Computed properties of In4AlGaAs2Sb4 (C222)

This crystal was built from In2AlPSb2 (F222; itself made from InSb by substitution) by replacing P by As, then replacing 50% of the Al by Ga in an ordered pattern.

How was it computed?
We optimised the atoms and lattice with plane-wave r2SCAN in VASP, keeping the symmetry. We then ran the hybrid HSE06 (VASP) on the result. For comparison we relaxed it with PBEsol (VASP).

Computing times, on virtual CPUs of a shared Intel Xeon server
Method | k-points | One run
r2SCAN (VASP) | 11×4×4 | not given
r2SCAN (GPAW) | 11×4×4 | 7.7 min on 8 CPUs
PBEsol (VASP) | 11×4×4 | not given
mBEEF (VASP) | 11×4×4 | not given
HSE06 (VASP) | 10×4×4 | not given
One run is the wall time to compute the 12-atom cell from scratch, at fixed geometry with those k-points, plus any analysis of its bands, orbitals and charges, which differs between methods. HSE06 (VASP) takes its exact exchange from every second k-point along each axis.

A machine-learned potential finds that this structure, once disturbed, distorts and gains at least 9 meV per atom. HSE06 tends to make a metal's bands too wide and its moments too large, so a GGA is often nearer to measurement. The density of states is a broadened average over interpolated bands, and can be 20% or more from the value at the Fermi level itself. The k-mesh alone can make changes of about 3% in the density of states, so its trend here is hardly resolved.

Where are the atoms?
The crystal is orthorhombic (C222). Its primitive cell in extended XYZ format, in Å:
12
Lattice="0 -3.1784 0 0 0 -7.831 11.8753 0 -3.9155" pbc="T T T"
Ga 5.938 -0.795 -5.873
Al 5.938 -2.384 -1.958
As 0 -1.608 0
As 0 -3.159 -3.915
In 10.011 -2.384 -5.873
In 10.028 -0.795 -9.789
In 1.865 -2.384 -5.873
In 1.847 -0.795 -1.958
Sb 7.789 -0.015 -3.894
Sb 7.789 -1.575 -7.853
Sb 4.087 -1.575 -3.894
Sb 4.087 -0.015 -7.853

What does the calculation predict?
Property | Method and value
Formation energy (eV/atom) | r2SCAN gives 0.009, PBEsol gives 0.008
Volume per atom (Å³) | r2SCAN gives 24.63, PBEsol gives 23.97
Density of states within 0.4 eV of E_F (states/eV per atom) | r2SCAN gives 0.39, HSE06 gives 0.32, PBEsol gives 0.42

It has no band gap in r2SCAN. It has none in HSE06 either.

What is known of its stability?
At 0 K, the machine-learned potential PET-OMAD-S finds a vibration that is very soft or unstable.